Relaxed structures: RuGe

In RuGe, one Ru atom in 16 was replaced by Pd, Pt or Au. All runs used one cell of 32 atoms, in which the atoms and the lattice relaxed.

Pd substituting for Ru in RuGe (Pm-3m), 1 in 16, spin-polarized, relaxed in r2SCAN (VASP):
{"group": "Fm-3m", "cell": {"a": 12.084}, "sites": [["Ge", "32f", 0.1245, 0.1245, 0.3755], ["Ge", "32f", 0.1277, 0.1277, 0.1277], ["Pd", "4a", 0, 0, 0], ["Ru", "4b", 0, 0, 0.5], ["Ru", "8c", 0.25, 0.25, 0.25], ["Ru", "24d", 0, 0.25, 0.25], ["Ru", "24e", 0, 0, 0.2487]]}

Pd substituting for Ru in RuGe (Pm-3m), 1 in 16, spin-polarized, relaxed in PBEsol (GPAW):
{"group": "Fm-3m", "cell": {"a": 12.037}, "sites": [["Ge", "32f", 0.1245, 0.1245, 0.3755], ["Ge", "32f", 0.1275, 0.1275, 0.1275], ["Pd", "4a", 0, 0, 0], ["Ru", "4b", 0, 0, 0.5], ["Ru", "8c", 0.25, 0.25, 0.25], ["Ru", "24d", 0, 0.25, 0.25], ["Ru", "24e", 0, 0, 0.2486]]}

Pt substituting for Ru in RuGe (Pm-3m), 1 in 16, spin-polarized, relaxed in r2SCAN (VASP):
{"group": "Fm-3m", "cell": {"a": 12.086}, "sites": [["Ge", "32f", 0.1243, 0.1243, 0.3757], ["Ge", "32f", 0.1279, 0.1279, 0.1279], ["Pt", "4a", 0, 0, 0], ["Ru", "4b", 0, 0, 0.5], ["Ru", "8c", 0.25, 0.25, 0.25], ["Ru", "24d", 0, 0.25, 0.25], ["Ru", "24e", 0, 0, 0.2483]]}

Pt substituting for Ru in RuGe (Pm-3m), 1 in 16, spin-polarized, relaxed in PBEsol (GPAW):
{"group": "Fm-3m", "cell": {"a": 12.041}, "sites": [["Ge", "32f", 0.1244, 0.1244, 0.3756], ["Ge", "32f", 0.1279, 0.1279, 0.1279], ["Pt", "4a", 0, 0, 0], ["Ru", "4b", 0, 0, 0.5], ["Ru", "8c", 0.25, 0.25, 0.25], ["Ru", "24d", 0, 0.25, 0.25], ["Ru", "24e", 0, 0, 0.2483]]}

Au substituting for Ru in RuGe (Pm-3m), 1 in 16, relaxed in r2SCAN (VASP):
{"group": "Fm-3m", "cell": {"a": 12.118}, "sites": [["Au", "4a", 0, 0, 0], ["Ge", "32f", 0.1237, 0.1237, 0.3763], ["Ge", "32f", 0.1293, 0.1293, 0.1293], ["Ru", "4b", 0, 0, 0.5], ["Ru", "8c", 0.25, 0.25, 0.25], ["Ru", "24d", 0, 0.25, 0.25], ["Ru", "24e", 0, 0, 0.2495]]}

Au substituting for Ru in RuGe (Pm-3m), 1 in 16, relaxed in PBEsol (GPAW):
{"group": "Fm-3m", "cell": {"a": 12.074}, "sites": [["Au", "4a", 0, 0, 0], ["Ge", "32f", 0.1238, 0.1238, 0.3762], ["Ge", "32f", 0.1292, 0.1292, 0.1292], ["Ru", "4b", 0, 0, 0.5], ["Ru", "8c", 0.25, 0.25, 0.25], ["Ru", "24d", 0, 0.25, 0.25], ["Ru", "24e", 0, 0, 0.2492]]}
